Relaxed structures: HfTi2SiO8

One point defect at a time was put into HfTi2SiO8: O vacancy (next to 1 Hf and 2 Ti); Hf-on-Ti antisite (site 1 of 2); Ti-on-Hf antisite. The perfect cell has 48 atoms. Its lattice was held, and the atoms relaxed.

A neutral O vacancy (next to 1 Hf and 2 Ti) in HfTi2SiO8 (Cmm2), 48-atom cell, spin-polarized, relaxed in HSE06:
47
Lattice="6.3914 0 5.9234 -6.3914 0 5.9234 0 -6.4584 -5.9234" pbc="T T T"
O -3.317 -5.253 -1.719
O 0.048 -4.427 -1.607
O 0.054 -1.997 -1.574
O 3.221 -5.253 -1.454
O -1.903 -3.312 -0.135
Ti 0.024 -3.241 -0.083
O 1.937 -3.181 -0.052
O 3.271 -5.289 1.515
Hf -3.111 -3.272 1.499
Hf 3.28 -3.187 1.499
O -0.068 -4.404 1.616
O -0.036 -2.057 1.574
Hf 0.123 0 1.715
O -2.999 -5.308 1.755
Si -6.378 -3.225 2.964
O -4.562 -3.249 2.972
Si 0.014 -3.233 2.964
O 1.829 -3.21 2.972
O -1.425 0 2.968
O 1.502 0 3.042
O 4.58 -3.263 3.09
O -1.811 -3.195 3.09
Si 3.273 0 3.134
O -3.317 -1.206 4.204
O 0.054 -4.461 4.35
O 0.048 -2.032 4.317
Ti 3.177 -3.382 4.389
Ti -3.214 -3.076 4.389
Ti -0.039 0 4.399
O 3.221 -1.205 4.469
O -1.422 0 5.729
Ti 0.024 -3.217 5.84
O -1.903 -3.147 5.789
O 1.937 -3.278 5.872
O -5.29 0 5.888
Ti -3.28 0 5.939
Ti 2.869 0 5.901
O 1.11 0 6.011
O 3.271 -1.169 7.438
Hf -0.42 0 7.406
O -0.036 -4.401 7.498
O -0.068 -2.055 7.54
O -2.999 -1.15 7.678
O 1.35 0 8.734
Si 3.244 0 8.807
O -1.298 0 9.235
Ti 0.317 0 10.143

A neutral O vacancy (next to 1 Hf and 2 Ti) in HfTi2SiO8 (Cmm2), 48-atom cell, spin-polarized, relaxed in PBEsol:
47
Lattice="6.4137 0 5.9176 -6.4137 0 5.9176 0 -6.4588 -5.9176" pbc="T T T"
Si 0.008 -3.224 -2.945
O -3.326 -5.264 -1.688
O 0.042 -4.453 -1.607
O 0.054 -1.989 -1.572
O 3.238 -5.248 -1.469
O -1.909 -3.304 -0.122
Ti 0.018 -3.24 -0.057
O 1.935 -3.21 -0.042
O 3.299 -5.289 1.522
Hf -3.135 -3.258 1.503
Hf 3.278 -3.201 1.503
O -0.067 -4.419 1.62
O -0.034 -2.051 1.575
O -3.04 -5.311 1.71
Hf 0.128 0 1.691
O -4.583 -3.248 2.971
Si 0.008 -3.235 2.972
O 1.831 -3.211 2.971
O -1.407 0 2.992
O 1.487 0 3.048
O 4.597 -3.259 3.081
O -1.817 -3.2 3.081
Si 3.289 0 3.116
O -3.326 -1.195 4.23
O 0.054 -4.469 4.345
O 0.042 -2.006 4.31
Ti 3.187 -3.362 4.405
Ti -3.226 -3.097 4.405
O 3.238 -1.211 4.448
Ti -0.03 0 4.4
O -1.434 0 5.687
O -1.909 -3.155 5.795
Ti 0.018 -3.218 5.861
O 1.935 -3.249 5.875
O -5.272 0 5.877
Ti -3.288 0 5.929
Ti 2.903 0 5.893
O 1.12 0 5.985
O 3.299 -1.17 7.44
Hf -0.402 0 7.379
O -0.034 -4.408 7.492
O -0.067 -2.04 7.538
O -3.04 -1.148 7.627
O 1.361 0 8.706
Si 3.259 0 8.813
O -1.313 0 9.19
Ti 0.315 0 10.129

A neutral Hf-on-Ti antisite (site 1 of 2) in HfTi2SiO8 (Cmm2), 48-atom cell, relaxed in HSE06:
{"group": "Fmm2", "cell": {"a": 12.783, "b": 12.917, "c": 11.847}, "sites": [["Hf", "4a", 0, 0, 0.2509], ["Hf", "8c", 0, 0.2482, 0.6226], ["Hf", "8d", 0.2458, 0, 0.6221], ["O", "8c", 0, 0.0897, 0.6152], ["O", "8c", 0, 0.0921, 0.1062], ["O", "8c", 0, 0.0939, 0.8821], ["O", "8c", 0, 0.0965, 0.3912], ["O", "8d", 0.1426, 0, 0.4916], ["O", "8d", 0.1434, 0, 0.9933], ["O", "8d", 0.1487, 0, 0.7578], ["O", "8d", 0.1569, 0, 0.2568], ["O", "16e", 0.0994, 0.2466, 0.2573], ["O", "16e", 0.1075, 0.2496, 0.993], ["O", "16e", 0.2487, 0.1601, 0.6141], ["O", "16e", 0.2492, 0.1564, 0.8835], ["Si", "4a", 0, 0, 0.5011], ["Si", "4a", 0, 0, 0.9947], ["Si", "8b", 0.25, 0.25, 0.4989], ["Ti", "4a", 0, 0, 0.7572], ["Ti", "8b", 0.25, 0.25, 0.2556], ["Ti", "8c", 0, 0.2471, 0.3799], ["Ti", "8d", 0.2475, 0, 0.8793]]}

A neutral Hf-on-Ti antisite (site 1 of 2) in HfTi2SiO8 (Cmm2), 48-atom cell, relaxed in PBEsol:
{"group": "Fmm2", "cell": {"a": 12.827, "b": 12.918, "c": 11.835}, "sites": [["Hf", "4a", 0, 0, 0.2507], ["Hf", "8c", 0, 0.2483, 0.6231], ["Hf", "8d", 0.246, 0, 0.6227], ["O", "8c", 0, 0.0901, 0.6151], ["O", "8c", 0, 0.0926, 0.1064], ["O", "8c", 0, 0.0944, 0.882], ["O", "8c", 0, 0.0965, 0.3909], ["O", "8d", 0.1426, 0, 0.492], ["O", "8d", 0.1431, 0, 0.9937], ["O", "8d", 0.1487, 0, 0.7576], ["O", "8d", 0.1563, 0, 0.2567], ["O", "16e", 0.0995, 0.2467, 0.2571], ["O", "16e", 0.1077, 0.2496, 0.9934], ["O", "16e", 0.2489, 0.1597, 0.6141], ["O", "16e", 0.2492, 0.1561, 0.8834], ["Si", "4a", 0, 0, 0.501], ["Si", "4a", 0, 0, 0.9947], ["Si", "8b", 0.25, 0.25, 0.4987], ["Ti", "4a", 0, 0, 0.7565], ["Ti", "8b", 0.25, 0.25, 0.2549], ["Ti", "8c", 0, 0.2474, 0.3797], ["Ti", "8d", 0.2477, 0, 0.8793]]}

A neutral Hf-on-Ti antisite (site 1 of 2) in HfTi2SiO8 (Cmm2), 48-atom cell, relaxed in r2SCAN:
{"group": "Fmm2", "cell": {"a": 12.823, "b": 12.93, "c": 11.866}, "sites": [["Hf", "4a", 0, 0, 0.2508], ["Hf", "8c", 0, 0.2483, 0.6226], ["Hf", "8d", 0.2461, 0, 0.6222], ["O", "8c", 0, 0.09, 0.6148], ["O", "8c", 0, 0.0923, 0.1063], ["O", "8c", 0, 0.0941, 0.8825], ["O", "8c", 0, 0.0964, 0.3911], ["O", "8d", 0.1422, 0, 0.4923], ["O", "8d", 0.1429, 0, 0.9937], ["O", "8d", 0.1488, 0, 0.7573], ["O", "8d", 0.1564, 0, 0.2565], ["O", "16e", 0.0994, 0.2467, 0.2568], ["O", "16e", 0.108, 0.2496, 0.9935], ["O", "16e", 0.2489, 0.1598, 0.6137], ["O", "16e", 0.2493, 0.1562, 0.8839], ["Si", "4a", 0, 0, 0.5011], ["Si", "4a", 0, 0, 0.995], ["Si", "8b", 0.25, 0.25, 0.4989], ["Ti", "4a", 0, 0, 0.7566], ["Ti", "8b", 0.25, 0.25, 0.2551], ["Ti", "8c", 0, 0.2474, 0.3798], ["Ti", "8d", 0.2476, 0, 0.8793]]}

A neutral Ti-on-Hf antisite in HfTi2SiO8 (Cmm2), 48-atom cell, relaxed in HSE06:
{"group": "Fmm2", "cell": {"a": 12.783, "b": 12.917, "c": 11.847}, "sites": [["Hf", "4a", 0, 0, 0.8724], ["Hf", "8b", 0.25, 0.25, 0.3733], ["O", "8c", 0, 0.1549, 0.365], ["O", "8c", 0, 0.156, 0.6328], ["O", "8c", 0, 0.1561, 0.1338], ["O", "8c", 0, 0.1624, 0.8633], ["O", "8d", 0.0971, 0, 0.4981], ["O", "8d", 0.0995, 0, 0.0083], ["O", "8d", 0.1034, 0, 0.2509], ["O", "8d", 0.1058, 0, 0.7405], ["O", "16e", 0.1429, 0.2488, 0.2429], ["O", "16e", 0.1505, 0.2489, 0.5078], ["O", "16e", 0.2474, 0.0899, 0.8637], ["O", "16e", 0.2495, 0.0929, 0.1343], ["Si", "8c", 0, 0.2472, 0.2484], ["Si", "8d", 0.2489, 0, 0.7494], ["Ti", "4a", 0, 0, 0.1333], ["Ti", "4a", 0, 0, 0.3724], ["Ti", "4a", 0, 0, 0.6242], ["Ti", "8b", 0.25, 0.25, 0.1293], ["Ti", "8c", 0, 0.2459, 0.5039], ["Ti", "8d", 0.2494, 0, 0.0044]]}

A neutral Ti-on-Hf antisite in HfTi2SiO8 (Cmm2), 48-atom cell, relaxed in PBEsol:
{"group": "Fmm2", "cell": {"a": 12.827, "b": 12.918, "c": 11.835}, "sites": [["Hf", "4a", 0, 0, 0.8729], ["Hf", "8b", 0.25, 0.25, 0.3738], ["O", "8c", 0, 0.1548, 0.3649], ["O", "8c", 0, 0.1558, 0.633], ["O", "8c", 0, 0.1558, 0.1335], ["O", "8c", 0, 0.1617, 0.8634], ["O", "8d", 0.0974, 0, 0.4979], ["O", "8d", 0.0996, 0, 0.0081], ["O", "8d", 0.104, 0, 0.251], ["O", "8d", 0.106, 0, 0.7409], ["O", "16e", 0.1428, 0.2488, 0.2434], ["O", "16e", 0.1504, 0.2488, 0.5077], ["O", "16e", 0.2475, 0.0904, 0.8638], ["O", "16e", 0.2496, 0.0933, 0.1343], ["Si", "8c", 0, 0.2474, 0.2482], ["Si", "8d", 0.2492, 0, 0.7494], ["Ti", "4a", 0, 0, 0.1329], ["Ti", "4a", 0, 0, 0.3728], ["Ti", "4a", 0, 0, 0.6242], ["Ti", "8b", 0.25, 0.25, 0.1292], ["Ti", "8c", 0, 0.2457, 0.503], ["Ti", "8d", 0.2495, 0, 0.004]]}

A neutral Ti-on-Hf antisite in HfTi2SiO8 (Cmm2), 48-atom cell, relaxed in r2SCAN:
{"group": "Fmm2", "cell": {"a": 12.823, "b": 12.93, "c": 11.866}, "sites": [["Hf", "4a", 0, 0, 0.8724], ["Hf", "8b", 0.25, 0.25, 0.3733], ["O", "8c", 0, 0.1549, 0.3646], ["O", "8c", 0, 0.1559, 0.6333], ["O", "8c", 0, 0.156, 0.1341], ["O", "8c", 0, 0.1619, 0.8631], ["O", "8d", 0.0974, 0, 0.4981], ["O", "8d", 0.0996, 0, 0.0078], ["O", "8d", 0.1042, 0, 0.2509], ["O", "8d", 0.1063, 0, 0.7412], ["O", "16e", 0.1424, 0.2489, 0.2435], ["O", "16e", 0.1505, 0.2489, 0.5074], ["O", "16e", 0.2476, 0.0903, 0.8634], ["O", "16e", 0.2496, 0.0932, 0.1347], ["Si", "8c", 0, 0.2474, 0.2484], ["Si", "8d", 0.2491, 0, 0.7496], ["Ti", "4a", 0, 0, 0.1329], ["Ti", "4a", 0, 0, 0.3723], ["Ti", "4a", 0, 0, 0.6243], ["Ti", "8b", 0.25, 0.25, 0.1293], ["Ti", "8c", 0, 0.246, 0.5033], ["Ti", "8d", 0.2495, 0, 0.0041]]}
